Relaxed structures: Sc6In2N

Biaxial strain was applied to Sc6In2N in the (111) plane. Positive strain is tensile. Indices refer to the conventional cell of the ordered crystal (Fm-3m). The atoms and the rest of the lattice relaxed, so that the only stress is the imposed one.

Sc6In2N (Fm-3m), relaxed in r2SCAN-L (VASP):
{"group": "Fm-3m", "cell": {"a": 8.99}, "sites": [["In", "8c", 0.25, 0.25, 0.25], ["N", "4a", 0, 0, 0], ["Sc", "24e", 0, 0, 0.2445]]}

Sc6In2N (Fm-3m), -1.5% biaxial strain in the (111) plane, relaxed in r2SCAN (VASP):
{"group": "R-3m", "cell": {"a": 6.279, "c": 15.719}, "sites": [["In", "6c", 0, 0, 0.2499], ["N", "3a", 0, 0, 0], ["Sc", "18h", 0.0066, 0.5033, 0.7482]]}

Sc6In2N (Fm-3m), -1.5% biaxial strain in the (111) plane, relaxed in PBEsol (Quantum ESPRESSO):
{"group": "R-3m", "cell": {"a": 6.2, "c": 15.52}, "sites": [["In", "6c", 0, 0, 0.2498], ["N", "3a", 0, 0, 0], ["Sc", "18h", 0.0069, 0.5035, 0.7481]]}

Sc6In2N (Fm-3m), -1.5% biaxial strain in the (111) plane, relaxed in r2SCAN-L (VASP):
{"group": "R-3m", "cell": {"a": 6.261, "c": 15.68}, "sites": [["In", "6c", 0, 0, 0.2499], ["N", "3a", 0, 0, 0], ["Sc", "18h", 0.0062, 0.5031, 0.7483]]}

Sc6In2N (Fm-3m), +1.5% biaxial strain in the (111) plane, relaxed in r2SCAN (VASP):
{"group": "R-3m", "cell": {"a": 6.47, "c": 15.517}, "sites": [["In", "6c", 0, 0, 0.2502], ["N", "3a", 0, 0, 0], ["Sc", "18h", 0.009, 0.5045, 0.748]]}

Sc6In2N (Fm-3m), +1.5% biaxial strain in the (111) plane, relaxed in PBEsol (Quantum ESPRESSO):
{"group": "R-3m", "cell": {"a": 6.389, "c": 15.322}, "sites": [["In", "6c", 0, 0, 0.2502], ["N", "3a", 0, 0, 0], ["Sc", "18h", 0.0096, 0.5048, 0.7479]]}

Sc6In2N (Fm-3m), +1.5% biaxial strain in the (111) plane, relaxed in r2SCAN-L (VASP):
{"group": "R-3m", "cell": {"a": 6.452, "c": 15.471}, "sites": [["In", "6c", 0, 0, 0.2503], ["N", "3a", 0, 0, 0], ["Sc", "18h", 0.0086, 0.5043, 0.7481]]}

Sc6In2N (Fm-3m), +3% biaxial strain in the (111) plane, relaxed in r2SCAN (VASP):
{"group": "R-3m", "cell": {"a": 6.566, "c": 15.426}, "sites": [["In", "6c", 0, 0, 0.2505], ["N", "3a", 0, 0, 0], ["Sc", "18h", 0.0104, 0.5052, 0.7479]]}

Sc6In2N (Fm-3m), +3% biaxial strain in the (111) plane, relaxed in PBEsol (Quantum ESPRESSO):
{"group": "R-3m", "cell": {"a": 6.483, "c": 15.231}, "sites": [["In", "6c", 0, 0, 0.2506], ["N", "3a", 0, 0, 0], ["Sc", "18h", 0.0112, 0.5056, 0.7478]]}

Sc6In2N (Fm-3m), +3% biaxial strain in the (111) plane, relaxed in r2SCAN-L (VASP):
{"group": "R-3m", "cell": {"a": 6.547, "c": 15.378}, "sites": [["In", "6c", 0, 0, 0.2506], ["N", "3a", 0, 0, 0], ["Sc", "18h", 0.01, 0.505, 0.748]]}

Sc6In2N (Fm-3m), +3% biaxial strain in the (111) plane, other dimensions held, relaxed in r2SCAN (VASP):
{"group": "R-3m", "cell": {"a": 6.566, "c": 15.614}, "sites": [["In", "6c", 0, 0, 0.2504], ["N", "3a", 0, 0, 0], ["Sc", "18h", 0.0108, 0.5054, 0.7477]]}

Sc6In2N (Fm-3m), +3% biaxial strain in the (111) plane, other dimensions held, relaxed in PBEsol (Quantum ESPRESSO):
{"group": "R-3m", "cell": {"a": 6.483, "c": 15.418}, "sites": [["In", "6c", 0, 0, 0.2504], ["N", "3a", 0, 0, 0], ["Sc", "18h", 0.0115, 0.5058, 0.7476]]}

Sc6In2N (Fm-3m), +3% biaxial strain in the (111) plane, other dimensions held, relaxed in r2SCAN-L (VASP):
{"group": "R-3m", "cell": {"a": 6.547, "c": 15.57}, "sites": [["In", "6c", 0, 0, 0.2504], ["N", "3a", 0, 0, 0], ["Sc", "18h", 0.0104, 0.5052, 0.7478]]}
